Relaxed structures: C10H10Br4N2Pt

Shear strain was applied to C10H10Br4N2Pt between [001] and [010]. The strain is the decrease of the right angle between them, in hundredths of a radian. Only the atoms relaxed in the strained cells.

C10H10Br4N2Pt (C2/m), relaxed in HSE06+D3 (VASP):
{"group": "C2/m", "cell": {"a": 10.546, "b": 12.246, "c": 6.855, "beta": 128.54}, "sites": [["Br", "8j", 0.1125, 0.3592, 0.8181], ["C", "4i", 0.043, 0, 0.1356], ["C", "8j", 0.0852, 0.0976, 0.2682], ["C", "8j", 0.1687, 0.0955, 0.5217], ["H", "4i", 0.2268, 0.5, 0.1691], ["H", "8j", 0.0535, 0.1765, 0.1793], ["H", "8j", 0.2031, 0.1682, 0.6342], ["N", "4i", 0.2082, 0, 0.6404], ["Pt", "2d", 0, 0.5, 0.5]]}

C10H10Br4N2Pt (C2/m), +1.5% shear strain between [001] and [010], relaxed in HSE06+D3 (VASP):
{"group": "P-1", "cell": {"a": 6.867, "b": 8.043, "c": 8.117, "alpha": 98.62, "beta": 114.63, "gamma": 113.43}, "sites": [["Br", "2i", 0.1777, 0.5274, 0.2464], ["Br", "2i", 0.186, 0.2472, 0.5291], ["C", "2i", 0.1355, 0.0432, 0.0425], ["C", "2i", 0.2639, 0.1817, 0.9853], ["C", "2i", 0.272, 0.9895, 0.1833], ["C", "2i", 0.4748, 0.9246, 0.7361], ["C", "2i", 0.4829, 0.7366, 0.93], ["H", "2i", 0.1699, 0.7254, 0.7297], ["H", "2i", 0.1718, 0.2277, 0.8739], ["H", "2i", 0.1865, 0.8798, 0.2319], ["H", "2i", 0.3594, 0.9616, 0.6281], ["H", "2i", 0.3735, 0.6306, 0.9697], ["N", "2i", 0.3602, 0.7909, 0.7939], ["Pt", "1h", 0.5, 0.5, 0.5]]}

C10H10Br4N2Pt (C2/m), +1.5% shear strain between [001] and [010], relaxed in rVV10 (our DFT code):
{"group": "P-1", "cell": {"a": 6.825, "b": 7.971, "c": 8.043, "alpha": 99.57, "beta": 113.78, "gamma": 112.58}, "sites": [["Br", "2i", 0.1727, 0.5276, 0.2397], ["Br", "2i", 0.1812, 0.2407, 0.5297], ["C", "2i", 0.135, 0.0433, 0.0427], ["C", "2i", 0.2643, 0.1837, 0.9854], ["C", "2i", 0.2723, 0.9897, 0.1857], ["C", "2i", 0.4744, 0.9248, 0.7335], ["C", "2i", 0.4822, 0.7345, 0.9302], ["H", "2i", 0.1682, 0.725, 0.7289], ["H", "2i", 0.1721, 0.2305, 0.8735], ["H", "2i", 0.1864, 0.8797, 0.2351], ["H", "2i", 0.3587, 0.9623, 0.625], ["H", "2i", 0.3724, 0.628, 0.9706], ["N", "2i", 0.3592, 0.7906, 0.7933], ["Pt", "1h", 0.5, 0.5, 0.5]]}

C10H10Br4N2Pt (C2/m), +1.5% shear strain between [001] and [010], relaxed in r2SCAN+D3(BJ) (our DFT code):
{"group": "P-1", "cell": {"a": 6.847, "b": 7.965, "c": 8.038, "alpha": 99.9, "beta": 114.33, "gamma": 113.12}, "sites": [["Br", "2i", 0.1761, 0.5276, 0.245], ["Br", "2i", 0.1843, 0.2462, 0.5296], ["C", "2i", 0.1354, 0.0432, 0.0426], ["C", "2i", 0.2644, 0.1825, 0.9856], ["C", "2i", 0.2725, 0.9899, 0.1843], ["C", "2i", 0.4737, 0.9241, 0.7347], ["C", "2i", 0.4817, 0.7356, 0.9296], ["H", "2i", 0.1677, 0.7246, 0.7286], ["H", "2i", 0.1719, 0.2286, 0.8746], ["H", "2i", 0.1865, 0.8808, 0.2332], ["H", "2i", 0.3576, 0.9605, 0.6265], ["H", "2i", 0.3715, 0.6294, 0.9688], ["N", "2i", 0.3587, 0.7904, 0.7932], ["Pt", "1h", 0.5, 0.5, 0.5]]}

C10H10Br4N2Pt (C2/m), +3% shear strain between [001] and [010], relaxed in HSE06+D3 (VASP):
{"group": "P-1", "cell": {"a": 6.868, "b": 8.007, "c": 8.119, "alpha": 61.39, "beta": 65.3, "gamma": 67.17}, "sites": [["Br", "2i", 0.0737, 0.5279, 0.7526], ["Br", "2i", 0.3389, 0.2467, 0.4705], ["C", "2i", 0.0939, 0.9558, 0.0415], ["C", "2i", 0.0946, 0.0058, 0.184], ["C", "2i", 0.2686, 0.9179, 0.2629], ["C", "2i", 0.2763, 0.819, 0.9806], ["C", "2i", 0.4467, 0.7355, 0.0634], ["H", "2i", 0.0368, 0.8861, 0.7645], ["H", "2i", 0.2796, 0.9515, 0.3724], ["H", "2i", 0.2916, 0.7758, 0.8679], ["H", "2i", 0.4062, 0.369, 0.9795], ["H", "2i", 0.4342, 0.2814, 0.7362], ["N", "2i", 0.4379, 0.7861, 0.2015], ["Pt", "1g", 0, 0.5, 0.5]]}

C10H10Br4N2Pt (C2/m), +3% shear strain between [001] and [010], relaxed in rVV10 (our DFT code):
{"group": "P-1", "cell": {"a": 6.825, "b": 7.935, "c": 8.08, "alpha": 99.58, "beta": 114.39, "gamma": 111.97}, "sites": [["Br", "2i", 0.1697, 0.5289, 0.2404], ["Br", "2i", 0.1845, 0.2408, 0.5295], ["C", "2i", 0.1349, 0.0444, 0.0414], ["C", "2i", 0.2566, 0.1829, 0.9797], ["C", "2i", 0.2794, 0.9952, 0.1862], ["C", "2i", 0.4675, 0.917, 0.735], ["C", "2i", 0.4901, 0.7332, 0.9382], ["H", "2i", 0.1585, 0.2265, 0.8663], ["H", "2i", 0.1689, 0.717, 0.7366], ["H", "2i", 0.1997, 0.8869, 0.2389], ["H", "2i", 0.3463, 0.9507, 0.6248], ["H", "2i", 0.386, 0.6286, 0.9823], ["N", "2i", 0.3597, 0.785, 0.7991], ["Pt", "1h", 0.5, 0.5, 0.5]]}

C10H10Br4N2Pt (C2/m), +3% shear strain between [001] and [010], relaxed in r2SCAN+D3(BJ) (our DFT code):
{"group": "P-1", "cell": {"a": 6.848, "b": 7.928, "c": 8.045, "alpha": 119.13, "beta": 92.91, "gamma": 112.52}, "sites": [["Br", "2i", 0.0729, 0.7174, 0.2454], ["Br", "2i", 0.3418, 0.2836, 0.53], ["C", "2i", 0.0937, 0.0027, 0.9585], ["C", "2i", 0.0941, 0.8097, 0.815], ["C", "2i", 0.2684, 0.8184, 0.7358], ["C", "2i", 0.2766, 0.2009, 0.0192], ["C", "2i", 0.4475, 0.2017, 0.9362], ["H", "2i", 0.0381, 0.3496, 0.2368], ["H", "2i", 0.2798, 0.6755, 0.626], ["H", "2i", 0.2913, 0.3567, 0.1317], ["H", "2i", 0.4051, 0.6512, 0.0213], ["H", "2i", 0.4333, 0.9829, 0.265], ["N", "2i", 0.4388, 0.0122, 0.7979], ["Pt", "1b", 0, 0, 0.5]]}

C10H10Br4N2Pt (C2/m), +4.5% shear strain between [001] and [010], relaxed in HSE06+D3 (VASP):
{"group": "P-1", "cell": {"a": 6.869, "b": 7.97, "c": 8.079, "alpha": 61.72, "beta": 65.88, "gamma": 67.77}, "sites": [["Br", "2i", 0.0779, 0.5277, 0.7524], ["Br", "2i", 0.3355, 0.2471, 0.4696], ["C", "2i", 0.0943, 0.9553, 0.041], ["C", "2i", 0.0985, 0.0027, 0.1849], ["C", "2i", 0.2731, 0.9137, 0.2629], ["C", "2i", 0.2743, 0.82, 0.9774], ["C", "2i", 0.4455, 0.7356, 0.0592], ["H", "2i", 0.0308, 0.8903, 0.7617], ["H", "2i", 0.2865, 0.9452, 0.3737], ["H", "2i", 0.2867, 0.7786, 0.8636], ["H", "2i", 0.4092, 0.3676, 0.9858], ["H", "2i", 0.4315, 0.2851, 0.7397], ["N", "2i", 0.4399, 0.7835, 0.1989], ["Pt", "1g", 0, 0.5, 0.5]]}

C10H10Br4N2Pt (C2/m), +4.5% shear strain between [001] and [010], relaxed in rVV10 (our DFT code):
{"group": "P-1", "cell": {"a": 6.826, "b": 7.9, "c": 8.104, "alpha": 61.73, "beta": 65.21, "gamma": 68.64}, "sites": [["Br", "2i", 0.0743, 0.5292, 0.7594], ["Br", "2i", 0.3418, 0.2412, 0.4698], ["C", "2i", 0.094, 0.9549, 0.0407], ["C", "2i", 0.0974, 0.0011, 0.1872], ["C", "2i", 0.2726, 0.912, 0.2648], ["C", "2i", 0.2748, 0.8182, 0.976], ["C", "2i", 0.4472, 0.7332, 0.0567], ["H", "2i", 0.033, 0.8921, 0.7578], ["H", "2i", 0.286, 0.9431, 0.3765], ["H", "2i", 0.2872, 0.7768, 0.8613], ["H", "2i", 0.4064, 0.3699, 0.9898], ["H", "2i", 0.4288, 0.2873, 0.741], ["N", "2i", 0.4419, 0.782, 0.1977], ["Pt", "1g", 0, 0.5, 0.5]]}

C10H10Br4N2Pt (C2/m), +4.5% shear strain between [001] and [010], relaxed in r2SCAN+D3(BJ) (our DFT code):
{"group": "P-1", "cell": {"a": 6.849, "b": 7.892, "c": 8.045, "alpha": 119.32, "beta": 92.91, "gamma": 111.91}, "sites": [["Br", "2i", 0.0766, 0.7175, 0.2454], ["Br", "2i", 0.3387, 0.284, 0.531], ["C", "2i", 0.0942, 0.0038, 0.959], ["C", "2i", 0.0979, 0.812, 0.8141], ["C", "2i", 0.273, 0.8227, 0.7358], ["C", "2i", 0.2746, 0.2031, 0.0224], ["C", "2i", 0.4463, 0.2059, 0.9405], ["H", "2i", 0.0321, 0.3481, 0.2397], ["H", "2i", 0.2864, 0.3582, 0.136], ["H", "2i", 0.2868, 0.6807, 0.6248], ["H", "2i", 0.4081, 0.6462, 0.015], ["H", "2i", 0.4304, 0.9758, 0.2614], ["N", "2i", 0.4409, 0.0174, 0.8005], ["Pt", "1b", 0, 0, 0.5]]}
